Relaxed structures: GeSi11

In GeSi11, every Ge atom was replaced by C or Sn. Each began in the structure of GeSi11, and the atoms and the lattice relaxed within its symmetry.

CSi11 (R3), relaxed in LDA:
{"group": "R3", "cell": {"a": 6.347, "c": 18.205}, "sites": [["C", "3a", 0, 0, 0.9794], ["Si", "3a", 0, 0, 0.1945], ["Si", "3a", 0, 0, 0.3205], ["Si", "3a", 0, 0, 0.5117], ["Si", "3a", 0, 0, 0.6391], ["Si", "3a", 0, 0, 0.8706], ["Si", "9b", 0.0021, 0.3481, 0.4785], ["Si", "9b", 0.0519, 0.374, 0.6829]]}

SnSi11 (R3), held on the lattice of GeSi11, relaxed in LDA:
{"group": "R3", "cell": {"a": 6.603, "c": 18.924}, "sites": [["Si", "3a", 0, 0, 0.1846], ["Si", "3a", 0, 0, 0.3086], ["Si", "3a", 0, 0, 0.525], ["Si", "3a", 0, 0, 0.6485], ["Si", "3a", 0, 0, 0.847], ["Si", "9b", 0.0002, 0.3274, 0.4791], ["Si", "9b", 0.0053, 0.36, 0.0233], ["Sn", "3a", 0, 0, 0.9792]]}
